Relaxed structures: Ta2W2SSe7

One point defect at a time was put into Ta2W2SSe7: Se-on-Ta antisite (site 2 of 2); S interstitial. The perfect cell has 36 atoms. Its lattice was held, and the atoms relaxed.

A neutral Se-on-Ta antisite (site 2 of 2) in Ta2W2SSe7 (P3m1), 36-atom cell, relaxed in r2SCAN+D3(BJ):
36
Lattice="-5.0333 2.906 0 -5.0333 -2.906 0 0 0 25.7956" pbc="T T T"
Se -6.711 -1.923 1.462
Se -3.355 -1.923 1.462
Se -5.033 0.983 1.462
Ta -8.388 -0.954 3.151
Ta -5.033 -0.954 3.151
Ta -1.677 -0.954 3.151
Se -6.711 -1.923 4.842
Se -3.355 -1.923 4.842
Se -5.033 0.983 4.841
Se -8.389 -0.959 7.986
Se -5.033 -0.958 7.986
Se -1.677 -0.959 7.986
W -6.71 -1.927 9.629
W -3.356 -1.927 9.629
W -5.033 0.978 9.631
Se -8.387 -0.958 11.27
Se -5.033 -0.961 11.274
Se -1.678 -0.958 11.27
Se -5.033 1.112 14.313
Se -8.199 0.965 14.443
Se -1.866 0.965 14.443
Se -5.033 -1.635 16.141
Ta -6.561 1.938 16.142
Ta -3.505 1.938 16.142
Se -8.199 0.966 17.842
Se -1.866 0.966 17.842
Se -5.033 1.118 17.979
Se -8.387 -0.953 21.041
Se -5.033 -0.956 21.037
Se -1.679 -0.953 21.041
W -6.71 -1.922 22.696
W -3.356 -1.922 22.696
W -5.033 0.983 22.692
S -8.389 -0.955 24.179
S -5.033 -0.953 24.179
S -1.677 -0.955 24.179

A neutral Se-on-Ta antisite (site 2 of 2) in Ta2W2SSe7 (P3m1), 36-atom cell, relaxed in rVV10:
36
Lattice="-5.1102 2.9504 0 -5.1102 -2.9504 0 0 0 26.0051" pbc="T T T"
Se -6.813 -1.951 1.451
Se -3.406 -1.951 1.451
Se -5.11 0.999 1.451
Ta -8.516 -0.968 3.173
Ta -5.11 -0.968 3.173
Ta -1.703 -0.968 3.173
Se -6.813 -1.951 4.896
Se -3.406 -1.951 4.896
Se -5.11 0.999 4.896
Se -8.517 -0.972 8.029
Se -5.11 -0.972 8.028
Se -1.702 -0.972 8.029
W -6.812 -1.955 9.704
W -3.407 -1.955 9.704
W -5.11 0.994 9.706
Se -8.516 -0.971 11.378
Se -5.11 -0.974 11.384
Se -1.703 -0.971 11.378
Se -5.11 1.124 14.415
Se -8.315 0.976 14.541
Se -1.904 0.976 14.541
Se -5.11 -1.658 16.279
Ta -6.657 1.966 16.278
Ta -3.562 1.966 16.278
Se -8.315 0.977 18.018
Se -1.904 0.977 18.018
Se -5.11 1.13 18.15
Se -8.515 -0.967 21.196
Se -5.11 -0.971 21.191
Se -1.704 -0.967 21.196
W -6.812 -1.951 22.885
W -3.407 -1.951 22.885
W -5.11 0.998 22.882
S -8.517 -0.969 24.388
S -5.11 -0.967 24.388
S -1.702 -0.969 24.388

A neutral S interstitial in Ta2W2SSe7 (P3m1), 36-atom cell, relaxed in r2SCAN+D3(BJ):
37
Lattice="-5.0333 2.906 0 -5.0333 -2.906 0 0 0 25.7956" pbc="T T T"
Se -3.409 -1.906 1.394
Se -5.087 1 1.394
Se -1.732 1 1.394
Ta -5.088 -0.937 3.071
Ta -1.732 -0.937 3.071
Ta -3.41 1.969 3.071
Se -3.41 -1.906 4.748
Se -5.088 1 4.749
Se -1.733 1 4.749
Se -8.462 -0.918 7.616
Se -5.098 -0.931 7.611
Se -1.759 -0.931 7.616
W -6.781 -1.892 9.235
W -5.107 1.006 9.235
W -3.431 -1.893 9.267
Se -5.136 -0.909 10.885
Se -1.719 -0.906 10.876
Se -3.43 1.942 10.876
Se -8.376 0.961 13.256
Se -5.053 0.982 14.988
Se -1.699 0.979 14.988
S -3.391 -1.917 15.349
Ta -5.112 -0.923 16.729
Ta -1.649 -0.939 16.73
Ta -3.367 1.898 16.73
Se -3.381 -1.923 18.372
Se -5.051 0.983 18.415
Se -1.699 0.977 18.415
Se -8.426 -0.945 21.262
Se -5.069 -0.948 21.262
Se -1.717 -0.948 21.262
W -3.394 -1.915 22.909
W -5.071 0.991 22.907
W -1.716 0.991 22.907
S -5.072 -0.946 24.38
S -1.716 -0.946 24.38
S -3.394 1.959 24.38
